Relaxed structures: GaH3

In GaH3 at 10 GPa, every Ga atom was replaced by Sc or In. Each began in the structure of GaH3, and the atoms and the lattice relaxed at 10 GPa within its symmetry.

GaH3 (R-3c), at 10 GPa, relaxed in PBEsol (VASP):
{"group": "R-3c", "cell": {"a": 4.101, "c": 11.408}, "sites": [["Ga", "6b", 0, 0, 0], ["H", "18e", 0, 0.3055, 0.75]]}

GaH3 (R-3c), at 10 GPa, relaxed in WC (SIESTA):
{"group": "R-3c", "cell": {"a": 4.109, "c": 11.485}, "sites": [["Ga", "6b", 0, 0, 0], ["H", "18e", 0, 0.3014, 0.25]]}

ScH3 (R-3c), at 10 GPa, relaxed in WC (SIESTA):
{"group": "R-3c", "cell": {"a": 3.804, "c": 15.289}, "sites": [["H", "18e", 0, 0.2782, 0.25], ["Sc", "6b", 0, 0, 0]]}

InH3 (R-3c), at 10 GPa, relaxed in WC (SIESTA):
{"group": "R-3c", "cell": {"a": 4.413, "c": 12.58}, "sites": [["H", "18e", 0, 0.285, 0.75], ["In", "6b", 0, 0, 0]]}
